Relaxed structures: NbRuN

In NbRuN, a fraction x of the N atoms was replaced by C. Every composition used one cell of 12 atoms with 4 of these sites, and the atoms and the lattice relaxed.

NbRuN (P4/nmm), relaxed in GAM (VASP):
{"group": "P4/nmm", "origin": 2, "cell": {"a": 3.015, "c": 8.016}, "sites": [["N", "2c", 0.25, 0.25, 0.623], ["Nb", "2c", 0.25, 0.25, 0.331], ["Ru", "2c", 0.25, 0.25, 0.8877]]}

NbRuN (P4/nmm), relaxed in AM05 (VASP):
{"group": "P4/nmm", "origin": 2, "cell": {"a": 3.021, "c": 7.791}, "sites": [["N", "2c", 0.25, 0.25, 0.6269], ["Nb", "2c", 0.25, 0.25, 0.3378], ["Ru", "2c", 0.25, 0.25, 0.8889]]}

NbRuN (P4/nmm), relaxed in r2SCAN+SOC (our DFT code):
{"group": "P4/nmm", "origin": 2, "cell": {"a": 3.02, "c": 7.883}, "sites": [["N", "2c", 0.25, 0.25, 0.6233], ["Nb", "2c", 0.25, 0.25, 0.3357], ["Ru", "2c", 0.25, 0.25, 0.8864]]}

Nb4Ru4CN3 (I4mm), relaxed in PBEsol (our DFT code):
{"group": "I4mm", "cell": {"a": 4.28, "c": 15.492}, "sites": [["C", "2a", 0, 0, 0.9347], ["N", "2a", 0, 0, 0.437], ["N", "4b", 0, 0.5, 0.0644], ["Nb", "2a", 0, 0, 0.0762], ["Nb", "2a", 0, 0, 0.581], ["Nb", "4b", 0, 0.5, 0.4209], ["Ru", "2a", 0, 0, 0.3056], ["Ru", "2a", 0, 0, 0.8046], ["Ru", "4b", 0, 0.5, 0.1951]]}

Nb4Ru4CN3 (I4mm), relaxed in GAM (VASP):
{"group": "I4mm", "cell": {"a": 4.291, "c": 15.798}, "sites": [["C", "2a", 0, 0, 0.9363], ["N", "2a", 0, 0, 0.4384], ["N", "4b", 0, 0.5, 0.0629], ["Nb", "2a", 0, 0, 0.0791], ["Nb", "2a", 0, 0, 0.584], ["Nb", "4b", 0, 0.5, 0.4174], ["Ru", "2a", 0, 0, 0.3057], ["Ru", "2a", 0, 0, 0.8058], ["Ru", "4b", 0, 0.5, 0.1949]]}

Nb4Ru4CN3 (I4mm), relaxed in r2SCAN+SOC (our DFT code):
{"group": "I4mm", "cell": {"a": 4.297, "c": 15.658}, "sites": [["C", "2a", 0, 0, 0.9357], ["N", "2a", 0, 0, 0.4379], ["N", "4b", 0, 0.5, 0.0636], ["Nb", "2a", 0, 0, 0.0779], ["Nb", "2a", 0, 0, 0.5828], ["Nb", "4b", 0, 0.5, 0.4191], ["Ru", "2a", 0, 0, 0.3061], ["Ru", "2a", 0, 0, 0.805], ["Ru", "4b", 0, 0.5, 0.1946]]}

Nb2Ru2CN (Imma), relaxed in PBEsol (our DFT code):
{"group": "Imma", "cell": {"a": 4.304, "b": 4.304, "c": 15.416}, "sites": [["C", "4e", 0, 0.25, 0.9332], ["N", "4e", 0, 0.25, 0.4355], ["Nb", "4e", 0, 0.25, 0.0748], ["Nb", "4e", 0, 0.25, 0.5798], ["Ru", "4e", 0, 0.25, 0.3041], ["Ru", "4e", 0, 0.25, 0.8034]]}

Nb2Ru2CN (Imma), relaxed in GAM (VASP):
{"group": "Imma", "cell": {"a": 4.315, "b": 4.315, "c": 15.623}, "sites": [["C", "4e", 0, 0.25, 0.4348], ["N", "4e", 0, 0.25, 0.9373], ["Nb", "4e", 0, 0.25, 0.0822], ["Nb", "4e", 0, 0.25, 0.5764], ["Ru", "4e", 0, 0.25, 0.3049], ["Ru", "4e", 0, 0.25, 0.8047]]}

Nb2Ru2CN (Imma), relaxed in AM05 (VASP):
{"group": "Imma", "cell": {"a": 4.319, "b": 4.32, "c": 15.389}, "sites": [["C", "4e", 0, 0.25, 0.8177], ["N", "4e", 0, 0.25, 0.3154], ["Nb", "4e", 0, 0.25, 0.1696], ["Nb", "4e", 0, 0.25, 0.6748], ["Ru", "4e", 0, 0.25, 0.4466], ["Ru", "4e", 0, 0.25, 0.9475]]}

Nb2Ru2CN (Imma), relaxed in r2SCAN+SOC (our DFT code):
{"group": "Imma", "cell": {"a": 4.322, "b": 4.324, "c": 15.56}, "sites": [["C", "4e", 0, 0.25, 0.4338], ["N", "4e", 0, 0.25, 0.9363], ["Nb", "4e", 0, 0.25, 0.0817], ["Nb", "4e", 0, 0.25, 0.576], ["Ru", "4e", 0, 0.25, 0.3036], ["Ru", "4e", 0, 0.25, 0.8046]]}

Nb2Ru2CN (Imma), relaxed in HSE06 (our DFT code):
{"group": "Imma", "cell": {"a": 4.288, "b": 4.29, "c": 15.51}, "sites": [["C", "4e", 0, 0.25, 0.0655], ["N", "4e", 0, 0.25, 0.5628], ["Nb", "4e", 0, 0.25, 0.4184], ["Nb", "4e", 0, 0.25, 0.9237], ["Ru", "4e", 0, 0.25, 0.1957], ["Ru", "4e", 0, 0.25, 0.6944]]}

Nb4Ru4C3N (I4mm), unstable to distortion according to a learned potential, relaxed in PBEsol (our DFT code):
{"group": "I4mm", "cell": {"a": 4.327, "c": 15.344}, "sites": [["C", "2a", 0, 0, 0.432], ["C", "4b", 0, 0.5, 0.0669], ["N", "2a", 0, 0, 0.9343], ["Nb", "2a", 0, 0, 0.0791], ["Nb", "2a", 0, 0, 0.5737], ["Nb", "4b", 0, 0.5, 0.4237], ["Ru", "2a", 0, 0, 0.3021], ["Ru", "2a", 0, 0, 0.8027], ["Ru", "4b", 0, 0.5, 0.1975]]}

Nb4Ru4C3N (I4mm), unstable to distortion according to a learned potential, relaxed in GAM (VASP):
{"group": "I4mm", "cell": {"a": 4.335, "c": 15.488}, "sites": [["C", "2a", 0, 0, 0.4336], ["C", "4b", 0, 0.5, 0.0653], ["N", "2a", 0, 0, 0.936], ["Nb", "2a", 0, 0, 0.0807], ["Nb", "2a", 0, 0, 0.5747], ["Nb", "4b", 0, 0.5, 0.4228], ["Ru", "2a", 0, 0, 0.3038], ["Ru", "2a", 0, 0, 0.8035], ["Ru", "4b", 0, 0.5, 0.1957]]}

Nb4Ru4C3N (I4mm), unstable to distortion according to a learned potential, relaxed in r2SCAN+SOC (our DFT code):
{"group": "I4mm", "cell": {"a": 4.348, "c": 15.469}, "sites": [["C", "2a", 0, 0, 0.4323], ["C", "4b", 0, 0.5, 0.0664], ["N", "2a", 0, 0, 0.9347], ["Nb", "2a", 0, 0, 0.0808], ["Nb", "2a", 0, 0, 0.5742], ["Nb", "4b", 0, 0.5, 0.4226], ["Ru", "2a", 0, 0, 0.3023], ["Ru", "2a", 0, 0, 0.803], ["Ru", "4b", 0, 0.5, 0.1972]]}

NbRuC (P4/nmm), relaxed in r2SCAN (our DFT code):
{"group": "P4/nmm", "origin": 2, "cell": {"a": 3.092, "c": 7.699}, "sites": [["C", "2c", 0.25, 0.25, 0.6354], ["Nb", "2c", 0.25, 0.25, 0.3488], ["Ru", "2c", 0.25, 0.25, 0.8973]]}

NbRuC (P4/nmm), relaxed in PBEsol (our DFT code):
{"group": "P4/nmm", "origin": 2, "cell": {"a": 3.076, "c": 7.647}, "sites": [["C", "2c", 0.25, 0.25, 0.636], ["Nb", "2c", 0.25, 0.25, 0.3509], ["Ru", "2c", 0.25, 0.25, 0.8976]]}

NbRuC (P4/nmm), relaxed in GAM (VASP):
{"group": "P4/nmm", "origin": 2, "cell": {"a": 3.081, "c": 7.685}, "sites": [["C", "2c", 0.25, 0.25, 0.6331], ["Nb", "2c", 0.25, 0.25, 0.3499], ["Ru", "2c", 0.25, 0.25, 0.894]]}

NbRuC (P4/nmm), relaxed in r2SCAN+SOC (our DFT code):
{"group": "P4/nmm", "origin": 2, "cell": {"a": 3.092, "c": 7.701}, "sites": [["C", "2c", 0.25, 0.25, 0.3647], ["Nb", "2c", 0.25, 0.25, 0.6511], ["Ru", "2c", 0.25, 0.25, 0.1027]]}
